Ti2NbPd (P4/mmm)

The starting structure is a calculated one from the Alexandria database (agm001116328).

How was it computed?
Structure relaxed by r2SCAN in our DFT code. Also run on that structure: the hybrid HSE06 (our DFT code). Relaxed separately: PBEsol (our DFT code) and the machine-learned potential PET-OMat-S.

Computing times, on virtual CPUs of a shared AMD EPYC server
Method | k-points | One run
r2SCAN (our DFT code) | 12×12×6 | 35 s on 1 CPU
r2SCAN (VASP) | 12×12×6 | not given
PBEsol (our DFT code) | 12×12×6 | 23 s on 1 CPU
r2SCAN+SOC (our DFT code) | 12×12×6 | 82 s on 1 CPU
HSE06 (our DFT code) | 11×11×6 | 35 s on 4 CPUs
PET-OMat-S | n/a | under 1 s on 1 CPU
One run is the wall time to compute the 4-atom cell from scratch, at fixed geometry with those k-points, plus any analysis of its bands, orbitals and charges, which differs between methods.

The Fermi velocity is from interpolated bands, which at times puts it 10 to 20% too low. HSE06 tends to make a metal's bands too wide and its moments too large, so a GGA is often nearer to measurement. The density of states is a broadened average over interpolated bands, and can be 20% or more from the value at the Fermi level itself.

Where are the atoms?
{"space_group": "P4/mmm (No. 123)", "abc_angstrom": [3.188, 3.188, 6.452], "angles": [90, 90, 90], "sites": [["Ti", "2g", 0, 0, 0.2512], ["Nb", "1c", 0.5, 0.5, 0], ["Pd", "1d", 0.5, 0.5, 0.5]]}

What is known of its stability?
At 0 K, PBEsol finds no imaginary vibration at the zone centre.

What does the calculation predict?
Property | Method and value
Formation energy (eV/atom) | r2SCAN gives −0.335, PBEsol gives −0.344, PET-OMat-S gives −0.332
Volume per atom (Å³) | r2SCAN gives 16.39, PBEsol gives 15.94, PET-OMat-S gives 16.61
Bulk modulus (GPa) | PBEsol gives 158, PET-OMat-S gives 143
Density of states at E_F (states/eV per atom) | r2SCAN gives 0.84, HSE06 gives 0.65, PBEsol gives 0.84
Shear modulus (GPa) | PBEsol gives 55, PET-OMat-S gives 41
Debye temperature from elasticity (K) | PBEsol gives 354, PET-OMat-S gives 309
Mean Fermi velocity (10⁵ m/s) | r2SCAN gives 3.8, HSE06 gives 5.1, PBEsol gives 3.7

It has no band gap in r2SCAN, and the states at the Fermi level are mainly Ti d and Nb d. It has none in HSE06 either.